Relaxed structures: GaSe

In GaSe, one Ga atom in 14 (site 1 of 2) was replaced by Na, Ca or Zr. All runs used one cell of 28 atoms, in which the atoms and the lattice relaxed.

Na substituting for Ga (site 1 of 2) in GaSe (R3m), 1 in 14, relaxed in r2SCAN+D3(BJ):
{"group": "R3", "cell": {"a": 10.055, "c": 23.388}, "sites": [["Ga", "3a", 0, 0, 0.6868], ["Ga", "9b", 0.0345, 0.8029, 0.4314], ["Ga", "9b", 0.0543, 0.8011, 0.5353], ["Ga", "9b", 0.1345, 0.4257, 0.8676], ["Ga", "9b", 0.1512, 0.4346, 0.7638], ["Na", "3a", 0, 0, 0.8275], ["Se", "3a", 0, 0, 0.3816], ["Se", "3a", 0, 0, 0.5792], ["Se", "9b", 0.0413, 0.8083, 0.2479], ["Se", "9b", 0.049, 0.8118, 0.0458], ["Se", "9b", 0.1349, 0.4152, 0.3819], ["Se", "9b", 0.1459, 0.4346, 0.5773]]}

Na substituting for Ga (site 1 of 2) in GaSe (R3m), 1 in 14, relaxed in rVV10:
{"group": "R3", "cell": {"a": 10.295, "c": 23.565}, "sites": [["Ga", "3a", 0, 0, 0.5456], ["Ga", "9b", 0.0358, 0.8025, 0.2879], ["Ga", "9b", 0.0552, 0.8004, 0.3931], ["Ga", "9b", 0.1344, 0.4252, 0.7258], ["Ga", "9b", 0.1506, 0.434, 0.6206], ["Na", "3a", 0, 0, 0.6871], ["Se", "3a", 0, 0, 0.238], ["Se", "3a", 0, 0, 0.4358], ["Se", "9b", 0.0415, 0.8084, 0.1066], ["Se", "9b", 0.0489, 0.8119, 0.9017], ["Se", "9b", 0.1319, 0.4118, 0.2355], ["Se", "9b", 0.1471, 0.4364, 0.4358]]}

Na substituting for Ga (site 1 of 2) in GaSe (R3m), 1 in 14, relaxed in r2SCAN+rVV10:
{"group": "R3", "cell": {"a": 10.058, "c": 23.393}, "sites": [["Ga", "3a", 0, 0, 0.3132], ["Ga", "9b", 0.042, 0.2409, 0.799], ["Ga", "9b", 0.0498, 0.232, 0.9029], ["Ga", "9b", 0.1343, 0.721, 0.1313], ["Ga", "9b", 0.1362, 0.7011, 0.2353], ["Na", "3a", 0, 0, 0.1726], ["Se", "3a", 0, 0, 0.4209], ["Se", "3a", 0, 0, 0.6185], ["Se", "9b", 0.0446, 0.232, 0.0892], ["Se", "9b", 0.0531, 0.2518, 0.2851], ["Se", "9b", 0.1416, 0.708, 0.4186], ["Se", "9b", 0.1451, 0.7156, 0.621]]}

Ca substituting for Ga (site 1 of 2) in GaSe (R3m), 1 in 14, relaxed in r2SCAN+D3(BJ):
{"group": "R3", "cell": {"a": 10.041, "c": 24.309}, "sites": [["Ca", "3a", 0, 0, 0.4661], ["Ga", "3a", 0, 0, 0.6489], ["Ga", "9b", 0.0438, 0.232, 0.2377], ["Ga", "9b", 0.0448, 0.2384, 0.3372], ["Ga", "9b", 0.1431, 0.7055, 0.5726], ["Ga", "9b", 0.1538, 0.719, 0.6729], ["Se", "3a", 0, 0, 0.0578], ["Se", "3a", 0, 0, 0.8565], ["Se", "9b", 0.0458, 0.2333, 0.7138], ["Se", "9b", 0.0509, 0.2406, 0.5381], ["Se", "9b", 0.1402, 0.7113, 0.8575], ["Se", "9b", 0.1402, 0.7119, 0.0514]]}

Ca substituting for Ga (site 1 of 2) in GaSe (R3m), 1 in 14, relaxed in rVV10:
{"group": "R3", "cell": {"a": 10.301, "c": 24.113}, "sites": [["Ca", "3a", 0, 0, 0.4665], ["Ga", "3a", 0, 0, 0.6445], ["Ga", "9b", 0.0437, 0.2317, 0.2366], ["Ga", "9b", 0.0449, 0.2403, 0.339], ["Ga", "9b", 0.1429, 0.7052, 0.5716], ["Ga", "9b", 0.1552, 0.722, 0.6748], ["Se", "3a", 0, 0, 0.0606], ["Se", "3a", 0, 0, 0.8542], ["Se", "9b", 0.0453, 0.2319, 0.7168], ["Se", "9b", 0.0518, 0.2446, 0.5348], ["Se", "9b", 0.1395, 0.7116, 0.0536], ["Se", "9b", 0.14, 0.7111, 0.8551]]}

Ca substituting for Ga (site 1 of 2) in GaSe (R3m), 1 in 14, relaxed in r2SCAN+rVV10:
{"group": "R3", "cell": {"a": 10.041, "c": 24.324}, "sites": [["Ca", "3a", 0, 0, 0.4659], ["Ga", "3a", 0, 0, 0.6483], ["Ga", "9b", 0.0438, 0.2318, 0.2377], ["Ga", "9b", 0.0448, 0.2383, 0.3372], ["Ga", "9b", 0.1432, 0.7053, 0.5726], ["Ga", "9b", 0.154, 0.719, 0.6729], ["Se", "3a", 0, 0, 0.0581], ["Se", "3a", 0, 0, 0.8562], ["Se", "9b", 0.0457, 0.2329, 0.7137], ["Se", "9b", 0.0508, 0.2399, 0.5384], ["Se", "9b", 0.14, 0.712, 0.0515], ["Se", "9b", 0.1401, 0.7114, 0.8573]]}

Zr substituting for Ga (site 1 of 2) in GaSe (R3m), 1 in 14, spin-polarized, relaxed in r2SCAN+D3(BJ):
{"group": "R3", "cell": {"a": 10.021, "c": 24.208}, "sites": [["Ga", "3a", 0, 0, 0.6613], ["Ga", "9b", 0.0414, 0.2327, 0.2367], ["Ga", "9b", 0.0462, 0.2405, 0.3372], ["Ga", "9b", 0.1417, 0.7087, 0.57], ["Ga", "9b", 0.1439, 0.7167, 0.6706], ["Se", "3a", 0, 0, 0.0507], ["Se", "3a", 0, 0, 0.8554], ["Se", "9b", 0.0477, 0.2352, 0.7164], ["Se", "9b", 0.0546, 0.267, 0.5161], ["Se", "9b", 0.1399, 0.7079, 0.8554], ["Se", "9b", 0.1421, 0.7127, 0.05], ["Zr", "3a", 0, 0, 0.5479]]}

Zr substituting for Ga (site 1 of 2) in GaSe (R3m), 1 in 14, spin-polarized, relaxed in rVV10:
{"group": "R3", "cell": {"a": 10.267, "c": 24.089}, "sites": [["Ga", "3a", 0, 0, 0.7682], ["Ga", "9b", 0.0402, 0.8079, 0.5263], ["Ga", "9b", 0.0493, 0.8106, 0.423], ["Ga", "9b", 0.1397, 0.4264, 0.7565], ["Ga", "9b", 0.1441, 0.4345, 0.8596], ["Se", "3a", 0, 0, 0.3747], ["Se", "3a", 0, 0, 0.5763], ["Se", "9b", 0.043, 0.808, 0.2427], ["Se", "9b", 0.0465, 0.8091, 0.0422], ["Se", "9b", 0.1236, 0.4026, 0.5808], ["Se", "9b", 0.147, 0.4325, 0.3771], ["Zr", "3a", 0, 0, 0.8838]]}

Zr substituting for Ga (site 1 of 2) in GaSe (R3m), 1 in 14, spin-polarized, relaxed in r2SCAN+rVV10:
{"group": "R3", "cell": {"a": 10.022, "c": 24.194}, "sites": [["Ga", "3a", 0, 0, 0.7674], ["Ga", "9b", 0.0418, 0.8083, 0.5252], ["Ga", "9b", 0.0499, 0.8106, 0.4245], ["Ga", "9b", 0.1391, 0.4262, 0.758], ["Ga", "9b", 0.142, 0.434, 0.8586], ["Se", "3a", 0, 0, 0.3776], ["Se", "3a", 0, 0, 0.5734], ["Se", "9b", 0.0412, 0.8066, 0.2401], ["Se", "9b", 0.0461, 0.8087, 0.045], ["Se", "9b", 0.1208, 0.3995, 0.5793], ["Se", "9b", 0.146, 0.4316, 0.3787], ["Zr", "3a", 0, 0, 0.881]]}
